Pd2Ni3PtSi4 (Amm2)

Pd2Ni3PtSi4 was built from PdNi2Si2 (P4/mbm) by replacing 25% of the Ni by Pt in an ordered pattern.

We optimised the atoms and lattice with plane-wave r2SCAN, keeping the symmetry. For comparison we relaxed it with PBEsol and the machine-learned potential PET-OMat-S.

Computing times, on virtual CPUs of a shared AMD EPYC server
Method | k-points | One run
r2SCAN | 5×5×12 | 1.9 min on 1 CPU
PBEsol | 5×5×12 | 63 s on 1 CPU
r2SCAN (second run) | 5×5×12 | 1.9 min on 2 CPUs
PET-OMat-S | n/a | under 1 s on 1 CPU
One run is the wall time to compute the 10-atom cell from scratch, at fixed geometry with those k-points, plus any analysis of its bands, orbitals and charges, which differs between methods.

The properties listed below are for a state with no moment on Ni. The density of states is a broadened average over interpolated bands, and can be 20% or more from the value at the Fermi level itself.

The crystal is orthorhombic (Amm2). Its primitive cell in extended XYZ format, in Å:
10
Lattice="6.6519 0.0363 0 0.0363 6.6519 0 0 0 2.8402" pbc="T T T"
Si 2.432 5.74 1.42
Si 4.339 1.031 1.42
Si 1 2.231 1.42
Si 5.575 4.344 1.42
Pt 0.96 4.268 0
Ni 5.709 2.402 0
Ni 2.434 0.95 0
Ni 4.294 5.778 0
Pd 6.609 0.088 1.42
Pd 3.395 3.301 1.42

Property | Method and value
Formation energy (eV/atom) | r2SCAN gives −0.486, PBEsol gives −0.578, PET-OMat-S gives −0.499
Volume per atom (Å³) | r2SCAN gives 12.57, PBEsol gives 12.47, PET-OMat-S gives 12.86
Bulk modulus (GPa) | r2SCAN gives 201, PBEsol gives 206, PET-OMat-S gives 184
Density of states within 0.4 eV of E_F (states/eV per atom) | r2SCAN gives 0.17, PBEsol gives 0.19
Shear modulus (GPa) | r2SCAN gives 57, PBEsol gives 59, PET-OMat-S gives 51
Debye temperature from elasticity (K) | r2SCAN gives 361, PBEsol gives 367, PET-OMat-S gives 343

It has no band gap in r2SCAN, and the states at the Fermi level are mainly Si p and Ni d.

At 0 K, PBEsol finds no imaginary vibration at the zone centre. Its r2SCAN energy of mixing from PdNi2Si2 and PdPt2Si2 in the P4/mbm structure is +21 meV/atom.